Relaxed structures: LaNbPO

In LaNbPO, one O atom in 8 was replaced by N or S. All runs used one cell of 32 atoms, in which the atoms and the lattice relaxed.

LaNbPO (P4/nmm), relaxed in HSE06:
{"group": "P4/nmm", "origin": 2, "cell": {"a": 4.031, "c": 9.23}, "sites": [["La", "2c", 0.25, 0.25, 0.3672], ["Nb", "2a", 0.25, 0.75, 0], ["O", "2b", 0.25, 0.75, 0.5], ["P", "2c", 0.25, 0.25, 0.8296]]}

N substituting for O in LaNbPO (P4/nmm), 1 in 8, relaxed in r2SCAN:
{"group": "I-4m2", "cell": {"a": 8.152, "c": 18.556}, "sites": [["La", "8i", 0, 0.2469, 0.0638], ["La", "8i", 0, 0.2491, 0.5658], ["N", "2a", 0, 0, 0], ["Nb", "2c", 0, 0.5, 0.25], ["Nb", "2d", 0, 0.5, 0.75], ["Nb", "4e", 0, 0, 0.25], ["Nb", "8h", 0.2493, 0.2507, 0.25], ["O", "2b", 0, 0, 0.5], ["O", "4f", 0, 0.5, 0.5037], ["O", "8g", 0.2463, 0.2463, 0.5], ["P", "8i", 0, 0.2497, 0.3336], ["P", "8i", 0, 0.2501, 0.8326]]}

N substituting for O in LaNbPO (P4/nmm), 1 in 8, relaxed in PBEsol:
{"group": "I-4m2", "cell": {"a": 8.076, "c": 18.205}, "sites": [["La", "8i", 0, 0.2476, 0.0647], ["La", "8i", 0, 0.249, 0.5666], ["N", "2a", 0, 0, 0], ["Nb", "2c", 0, 0.5, 0.25], ["Nb", "2d", 0, 0.5, 0.75], ["Nb", "4e", 0, 0, 0.25], ["Nb", "8h", 0.2495, 0.2505, 0.25], ["O", "2b", 0, 0, 0.5], ["O", "4f", 0, 0.5, 0.5036], ["O", "8g", 0.2466, 0.2466, 0.5], ["P", "8i", 0, 0.2498, 0.3352], ["P", "8i", 0, 0.2498, 0.8344]]}

N substituting for O in LaNbPO (P4/nmm), 1 in 8, relaxed in HSE06:
{"group": "I-4m2", "cell": {"a": 8.117, "c": 18.516}, "sites": [["La", "8i", 0, 0.247, 0.0635], ["La", "8i", 0, 0.2488, 0.5657], ["N", "2a", 0, 0, 0], ["Nb", "2c", 0, 0.5, 0.25], ["Nb", "2d", 0, 0.5, 0.75], ["Nb", "4e", 0, 0, 0.25], ["Nb", "8h", 0.249, 0.251, 0.25], ["O", "2b", 0, 0, 0.5], ["O", "4f", 0, 0.5, 0.504], ["O", "8g", 0.2462, 0.2462, 0.5], ["P", "8i", 0, 0.2496, 0.3336], ["P", "8i", 0, 0.2501, 0.8322]]}

S substituting for O in LaNbPO (P4/nmm), 1 in 8, relaxed in r2SCAN:
{"group": "I-4m2", "cell": {"a": 8.178, "c": 18.701}, "sites": [["La", "8i", 0, 0.2451, 0.5663], ["La", "8i", 0, 0.276, 0.0711], ["Nb", "2c", 0, 0.5, 0.25], ["Nb", "2d", 0, 0.5, 0.75], ["Nb", "4e", 0, 0, 0.2503], ["Nb", "8h", 0.2458, 0.2542, 0.25], ["O", "2b", 0, 0, 0.5], ["O", "4f", 0, 0.5, 0.5036], ["O", "8g", 0.2449, 0.2449, 0.5], ["P", "8i", 0, 0.2497, 0.3364], ["P", "8i", 0, 0.2501, 0.8304], ["S", "2a", 0, 0, 0]]}

S substituting for O in LaNbPO (P4/nmm), 1 in 8, relaxed in PBEsol:
{"group": "I-4m2", "cell": {"a": 8.098, "c": 18.365}, "sites": [["La", "8i", 0, 0.2455, 0.5671], ["La", "8i", 0, 0.2757, 0.0718], ["Nb", "2c", 0, 0.5, 0.25], ["Nb", "2d", 0, 0.5, 0.75], ["Nb", "4e", 0, 0, 0.2502], ["Nb", "8h", 0.2471, 0.2529, 0.25], ["O", "2b", 0, 0, 0.5], ["O", "4f", 0, 0.5, 0.5041], ["O", "8g", 0.2457, 0.2457, 0.5], ["P", "8i", 0, 0.2495, 0.3371], ["P", "8i", 0, 0.2497, 0.8328], ["S", "2a", 0, 0, 0]]}

S substituting for O in LaNbPO (P4/nmm), 1 in 8, relaxed in HSE06:
{"group": "I-4m2", "cell": {"a": 8.138, "c": 18.666}, "sites": [["La", "8i", 0, 0.2446, 0.5662], ["La", "8i", 0, 0.2767, 0.0708], ["Nb", "2c", 0, 0.5, 0.25], ["Nb", "2d", 0, 0.5, 0.75], ["Nb", "4e", 0, 0, 0.2502], ["Nb", "8h", 0.2451, 0.2549, 0.25], ["O", "2b", 0, 0, 0.5], ["O", "4f", 0, 0.5, 0.5041], ["O", "8g", 0.2449, 0.2449, 0.5], ["P", "8i", 0, 0.2498, 0.3369], ["P", "8i", 0, 0.2499, 0.83], ["S", "2a", 0, 0, 0]]}
